Relaxed structures: RuIr2Cu

In RuIr2Cu, every Ru atom was replaced by Mo, Ag or Pt. Each began in the structure of RuIr2Cu, and the atoms and the lattice relaxed within its symmetry.

RuIr2Cu (P4/mmm), relaxed in PBEsol (our DFT code):
{"group": "P4/mmm", "cell": {"a": 2.694, "c": 7.31}, "sites": [["Cu", "1b", 0, 0, 0.5], ["Ir", "2h", 0.5, 0.5, 0.2512], ["Ru", "1a", 0, 0, 0]]}

RuIr2Cu (P4/mmm), relaxed in rev-vdW-DF2 (VASP):
{"group": "P4/mmm", "cell": {"a": 2.713, "c": 7.372}, "sites": [["Cu", "1b", 0, 0, 0.5], ["Ir", "2h", 0.5, 0.5, 0.2503], ["Ru", "1a", 0, 0, 0]]}

RuIr2Cu (P4/mmm), relaxed in OFR2 (VASP):
{"group": "P4/mmm", "cell": {"a": 2.701, "c": 7.316}, "sites": [["Cu", "1b", 0, 0, 0.5], ["Ir", "2h", 0.5, 0.5, 0.2515], ["Ru", "1a", 0, 0, 0]]}

RuIr2Cu (P4/mmm), relaxed in r2SCAN+rVV10 (VASP):
{"group": "P4/mmm", "cell": {"a": 2.707, "c": 7.32}, "sites": [["Cu", "1b", 0, 0, 0.5], ["Ir", "2h", 0.5, 0.5, 0.2518], ["Ru", "1a", 0, 0, 0]]}

RuIr2Cu (P4/mmm), relaxed in HSE06 (our DFT code):
{"group": "P4/mmm", "cell": {"a": 2.692, "c": 7.349}, "sites": [["Cu", "1b", 0, 0, 0.5], ["Ir", "2h", 0.5, 0.5, 0.2481], ["Ru", "1a", 0, 0, 0]]}

RuIr2Cu (P4/mmm), relaxed in HSEsol (our DFT code):
{"group": "P4/mmm", "cell": {"a": 2.675, "c": 7.276}, "sites": [["Cu", "1b", 0, 0, 0.5], ["Ir", "2h", 0.5, 0.5, 0.2493], ["Ru", "1a", 0, 0, 0]]}

RuIr2Cu (P4/mmm), relaxed in LDA (SIESTA):
{"group": "P4/mmm", "cell": {"a": 2.684, "c": 7.222}, "sites": [["Cu", "1b", 0, 0, 0.5], ["Ir", "2h", 0.5, 0.5, 0.2523], ["Ru", "1a", 0, 0, 0]]}

MoIr2Cu (P4/mmm), relaxed in PBEsol (our DFT code):
{"group": "P4/mmm", "cell": {"a": 2.756, "c": 7.223}, "sites": [["Cu", "1b", 0, 0, 0.5], ["Ir", "2h", 0.5, 0.5, 0.2559], ["Mo", "1a", 0, 0, 0]]}

MoIr2Cu (P4/mmm), relaxed in rev-vdW-DF2 (VASP):
{"group": "P4/mmm", "cell": {"a": 2.779, "c": 7.271}, "sites": [["Cu", "1b", 0, 0, 0.5], ["Ir", "2h", 0.5, 0.5, 0.2548], ["Mo", "1a", 0, 0, 0]]}

MoIr2Cu (P4/mmm), relaxed in OFR2 (VASP):
{"group": "P4/mmm", "cell": {"a": 2.766, "c": 7.214}, "sites": [["Cu", "1b", 0, 0, 0.5], ["Ir", "2h", 0.5, 0.5, 0.2561], ["Mo", "1a", 0, 0, 0]]}

MoIr2Cu (P4/mmm), relaxed in r2SCAN+rVV10 (VASP):
{"group": "P4/mmm", "cell": {"a": 2.777, "c": 7.195}, "sites": [["Cu", "1b", 0, 0, 0.5], ["Ir", "2h", 0.5, 0.5, 0.2569], ["Mo", "1a", 0, 0, 0]]}

MoIr2Cu (P4/mmm), relaxed in HSE06 (our DFT code):
{"group": "P4/mmm", "cell": {"a": 2.771, "c": 7.198}, "sites": [["Cu", "1b", 0, 0, 0.5], ["Ir", "2h", 0.5, 0.5, 0.253], ["Mo", "1a", 0, 0, 0]]}

MoIr2Cu (P4/mmm), relaxed in HSEsol (our DFT code):
{"group": "P4/mmm", "cell": {"a": 2.752, "c": 7.133}, "sites": [["Cu", "1b", 0, 0, 0.5], ["Ir", "2h", 0.5, 0.5, 0.2547], ["Mo", "1a", 0, 0, 0]]}

MoIr2Cu (P4/mmm), relaxed in LDA (SIESTA):
{"group": "P4/mmm", "cell": {"a": 2.753, "c": 7.109}, "sites": [["Cu", "1b", 0, 0, 0.5], ["Ir", "2h", 0.5, 0.5, 0.2574], ["Mo", "1a", 0, 0, 0]]}

AgIr2Cu (P4/mmm), relaxed in PBEsol (our DFT code):
{"group": "P4/mmm", "cell": {"a": 2.66, "c": 7.969}, "sites": [["Ag", "1a", 0, 0, 0], ["Cu", "1b", 0, 0, 0.5], ["Ir", "2h", 0.5, 0.5, 0.2717]]}

AgIr2Cu (P4/mmm), relaxed in rev-vdW-DF2 (VASP):
{"group": "P4/mmm", "cell": {"a": 2.672, "c": 8.115}, "sites": [["Ag", "1a", 0, 0, 0], ["Cu", "1b", 0, 0, 0.5], ["Ir", "2h", 0.5, 0.5, 0.2713]]}

AgIr2Cu (P4/mmm), relaxed in OFR2 (VASP):
{"group": "P4/mmm", "cell": {"a": 2.66, "c": 8.018}, "sites": [["Ag", "1a", 0, 0, 0], ["Cu", "1b", 0, 0, 0.5], ["Ir", "2h", 0.5, 0.5, 0.2721]]}

AgIr2Cu (P4/mmm), relaxed in r2SCAN+rVV10 (VASP):
{"group": "P4/mmm", "cell": {"a": 2.659, "c": 8.102}, "sites": [["Ag", "1a", 0, 0, 0], ["Cu", "1b", 0, 0, 0.5], ["Ir", "2h", 0.5, 0.5, 0.2727]]}

AgIr2Cu (P4/mmm), relaxed in HSE06 (our DFT code):
{"group": "P4/mmm", "cell": {"a": 2.643, "c": 8.235}, "sites": [["Ag", "1a", 0, 0, 0], ["Cu", "1b", 0, 0, 0.5], ["Ir", "2h", 0.5, 0.5, 0.2713]]}

AgIr2Cu (P4/mmm), relaxed in HSEsol (our DFT code):
{"group": "P4/mmm", "cell": {"a": 2.63, "c": 8.078}, "sites": [["Ag", "1a", 0, 0, 0], ["Cu", "1b", 0, 0, 0.5], ["Ir", "2h", 0.5, 0.5, 0.2713]]}

AgIr2Cu (P4/mmm), relaxed in LDA (SIESTA):
{"group": "P4/mmm", "cell": {"a": 2.646, "c": 7.888}, "sites": [["Ag", "1a", 0, 0, 0], ["Cu", "1b", 0, 0, 0.5], ["Ir", "2h", 0.5, 0.5, 0.2723]]}

PtIr2Cu (P4/mmm), relaxed in PBEsol (our DFT code):
{"group": "P4/mmm", "cell": {"a": 2.719, "c": 7.405}, "sites": [["Cu", "1b", 0, 0, 0.5], ["Ir", "2h", 0.5, 0.5, 0.2596], ["Pt", "1a", 0, 0, 0]]}

PtIr2Cu (P4/mmm), relaxed in rev-vdW-DF2 (VASP):
{"group": "P4/mmm", "cell": {"a": 2.74, "c": 7.477}, "sites": [["Cu", "1b", 0, 0, 0.5], ["Ir", "2h", 0.5, 0.5, 0.259], ["Pt", "1a", 0, 0, 0]]}

PtIr2Cu (P4/mmm), relaxed in OFR2 (VASP):
{"group": "P4/mmm", "cell": {"a": 2.724, "c": 7.414}, "sites": [["Cu", "1b", 0, 0, 0.5], ["Ir", "2h", 0.5, 0.5, 0.2598], ["Pt", "1a", 0, 0, 0]]}

PtIr2Cu (P4/mmm), relaxed in r2SCAN+rVV10 (VASP):
{"group": "P4/mmm", "cell": {"a": 2.732, "c": 7.417}, "sites": [["Cu", "1b", 0, 0, 0.5], ["Ir", "2h", 0.5, 0.5, 0.2597], ["Pt", "1a", 0, 0, 0]]}

PtIr2Cu (P4/mmm), relaxed in HSEsol (our DFT code):
{"group": "P4/mmm", "cell": {"a": 2.726, "c": 7.249}, "sites": [["Cu", "1b", 0, 0, 0.5], ["Ir", "2h", 0.5, 0.5, 0.2562], ["Pt", "1a", 0, 0, 0]]}

PtIr2Cu (P4/mmm), relaxed in LDA (SIESTA):
{"group": "P4/mmm", "cell": {"a": 2.711, "c": 7.288}, "sites": [["Cu", "1b", 0, 0, 0.5], ["Ir", "2h", 0.5, 0.5, 0.2611], ["Pt", "1a", 0, 0, 0]]}

AgIr2Cu (P4/mmm), held on the lattice of RuIr2Cu, relaxed in r2SCAN (our DFT code):
{"group": "P4/mmm", "cell": {"a": 2.706, "c": 7.334}, "sites": [["Ag", "1a", 0, 0, 0], ["Cu", "1b", 0, 0, 0.5], ["Ir", "2h", 0.5, 0.5, 0.2743]]}

AgIr2Cu (P4/mmm), held on the lattice of RuIr2Cu, relaxed in PBEsol (our DFT code):
{"group": "P4/mmm", "cell": {"a": 2.694, "c": 7.31}, "sites": [["Ag", "1a", 0, 0, 0], ["Cu", "1b", 0, 0, 0.5], ["Ir", "2h", 0.5, 0.5, 0.2728]]}

AgIr2Cu (P4/mmm), held on the lattice of RuIr2Cu, relaxed in rev-vdW-DF2 (VASP):
{"group": "P4/mmm", "cell": {"a": 2.713, "c": 7.372}, "sites": [["Ag", "1a", 0, 0, 0], ["Cu", "1b", 0, 0, 0.5], ["Ir", "2h", 0.5, 0.5, 0.2725]]}

AgIr2Cu (P4/mmm), held on the lattice of RuIr2Cu, relaxed in OFR2 (VASP):
{"group": "P4/mmm", "cell": {"a": 2.701, "c": 7.316}, "sites": [["Ag", "1a", 0, 0, 0], ["Cu", "1b", 0, 0, 0.5], ["Ir", "2h", 0.5, 0.5, 0.273]]}

AgIr2Cu (P4/mmm), held on the lattice of RuIr2Cu, relaxed in r2SCAN+rVV10 (VASP):
{"group": "P4/mmm", "cell": {"a": 2.707, "c": 7.32}, "sites": [["Ag", "1a", 0, 0, 0], ["Cu", "1b", 0, 0, 0.5], ["Ir", "2h", 0.5, 0.5, 0.2739]]}

AgIr2Cu (P4/mmm), held on the lattice of RuIr2Cu, relaxed in HSE06 (our DFT code):
{"group": "P4/mmm", "cell": {"a": 2.692, "c": 7.35}, "sites": [["Ag", "1a", 0, 0, 0], ["Cu", "1b", 0, 0, 0.5], ["Ir", "2h", 0.5, 0.5, 0.2727]]}

AgIr2Cu (P4/mmm), held on the lattice of RuIr2Cu, relaxed in HSEsol (our DFT code):
{"group": "P4/mmm", "cell": {"a": 2.675, "c": 7.276}, "sites": [["Ag", "1a", 0, 0, 0], ["Cu", "1b", 0, 0, 0.5], ["Ir", "2h", 0.5, 0.5, 0.2727]]}

AgIr2Cu (P4/mmm), held on the lattice of RuIr2Cu, relaxed in LDA (SIESTA):
{"group": "P4/mmm", "cell": {"a": 2.685, "c": 7.221}, "sites": [["Ag", "1a", 0, 0, 0], ["Cu", "1b", 0, 0, 0.5], ["Ir", "2h", 0.5, 0.5, 0.274]]}
